Relaxed structures: MnFe3Ni2

Films of MnFe3Ni2 with (110) faces were cut to different thicknesses. Each has the bulk's composition, and bare surfaces. The in-plane lattice was held at the bulk's, and all atoms relaxed.

The (110) surface of MnFe3Ni2 (P4mm), 4.0 Å film, spin-polarized, relaxed in PBEsol:
12
Lattice="8.539 0 0 0 3.9901 0 0 0 14.995" pbc="T T F"
Mn 5.631 1.995 6.448
Fe 1.45 0 6.527
Ni 0.06 1.995 6.549
Fe 2.804 1.995 6.498
Ni 4.181 0 6.623
Fe 7.222 0 6.606
Ni 0.06 0 8.446
Ni 4.181 1.995 8.372
Fe 7.222 1.995 8.389
Fe 2.804 0 8.497
Mn 5.631 0 8.547
Fe 1.45 1.995 8.468

The (110) surface of MnFe3Ni2 (P4mm), 4.0 Å film, spin-polarized, relaxed in r2SCAN:
12
Lattice="9.4776 0 0 0 3.8981 0 0 0 14.995" pbc="T T F"
Fe 1.621 0 6.458
Fe 3.106 1.949 6.522
Mn 6.131 1.949 6.473
Ni 4.526 0 6.621
Fe 8.101 0 6.654
Ni 0.208 1.949 6.657
Ni 0.208 0 8.338
Fe 8.101 1.949 8.341
Ni 4.526 1.949 8.374
Fe 3.106 0 8.473
Mn 6.131 0 8.522
Fe 1.621 1.949 8.537

The (110) surface of MnFe3Ni2 (P4mm), 6.0 Å film, spin-polarized, relaxed in PBEsol:
18
Lattice="8.539 0 0 0 3.9901 0 0 0 16.9901" pbc="T T F"
Mn 5.612 1.995 6.413
Fe 1.438 0 6.478
Fe 7.234 0 6.546
Fe 2.823 1.995 6.51
Ni 4.194 0 6.621
Ni 0.017 1.995 6.642
Ni 0.062 0 8.495
Fe 2.787 0 8.495
Mn 5.694 0 8.495
Fe 1.493 1.995 8.495
Ni 4.251 1.995 8.495
Fe 7.12 1.995 8.495
Ni 0.017 1.995 10.348
Ni 4.194 0 10.369
Fe 7.234 0 10.444
Fe 1.438 0 10.512
Fe 2.823 1.995 10.48
Mn 5.612 1.995 10.577

The (110) surface of MnFe3Ni2 (P4mm), 6.0 Å film, spin-polarized, relaxed in r2SCAN:
18
Lattice="9.4776 0 0 0 3.8981 0 0 0 16.9901" pbc="T T F"
Mn 6.109 1.949 6.418
Fe 1.607 0 6.462
Fe 3.183 1.949 6.474
Ni 4.541 0 6.654
Fe 8.115 0 6.772
Ni 0.131 1.949 6.779
Ni 0.241 0 8.495
Fe 3.102 0 8.495
Mn 6.15 0 8.495
Fe 1.716 1.949 8.495
Ni 4.61 1.949 8.495
Fe 7.892 1.949 8.495
Fe 8.115 0 10.218
Ni 0.131 1.949 10.211
Ni 4.541 0 10.336
Fe 1.607 0 10.528
Fe 3.183 1.949 10.516
Mn 6.109 1.949 10.572

The (110) surface of MnFe3Ni2 (P4mm), 8.0 Å film, spin-polarized, relaxed in PBEsol:
24
Lattice="8.539 0 0 0 3.9901 0 0 0 18.9851" pbc="T T F"
Mn 5.622 1.995 6.411
Fe 1.434 0 6.523
Fe 2.817 1.995 6.507
Ni 4.184 0 6.606
Fe 7.254 0 6.553
Ni 0.029 1.995 6.605
Fe 2.804 0 8.497
Mn 5.679 0 8.468
Fe 1.469 1.995 8.468
Ni 4.247 1.995 8.488
Fe 7.142 1.995 8.466
Ni 0.016 0 8.559
Ni 0.016 1.995 10.426
Fe 1.469 0 10.517
Ni 4.247 0 10.497
Fe 7.142 0 10.519
Fe 2.804 1.995 10.488
Mn 5.679 1.995 10.517
Ni 0.029 0 12.38
Ni 4.184 1.995 12.379
Fe 7.254 1.995 12.432
Fe 2.817 0 12.479
Fe 1.434 1.995 12.462
Mn 5.622 0 12.574

The (110) surface of MnFe3Ni2 (P4mm), 8.0 Å film, spin-polarized, relaxed in r2SCAN:
24
Lattice="9.4776 0 0 0 3.8981 0 0 0 18.9851" pbc="T T F"
Fe 1.573 0 6.491
Fe 3.183 1.949 6.469
Mn 6.141 1.949 6.457
Ni 4.542 0 6.662
Fe 8.132 0 6.759
Ni 0.116 1.949 6.785
Fe 3.128 0 8.486
Mn 6.187 0 8.483
Fe 1.672 1.949 8.477
Ni 4.597 1.949 8.517
Fe 7.94 1.949 8.547
Ni 0.177 0 8.585
Fe 7.94 0 10.438
Ni 0.177 1.949 10.4
Fe 1.672 0 10.508
Ni 4.597 0 10.468
Fe 3.128 1.949 10.5
Mn 6.187 1.949 10.502
Ni 0.116 0 12.2
Fe 8.132 1.949 12.226
Ni 4.542 1.949 12.323
Fe 3.183 0 12.516
Mn 6.141 0 12.528
Fe 1.573 1.949 12.494
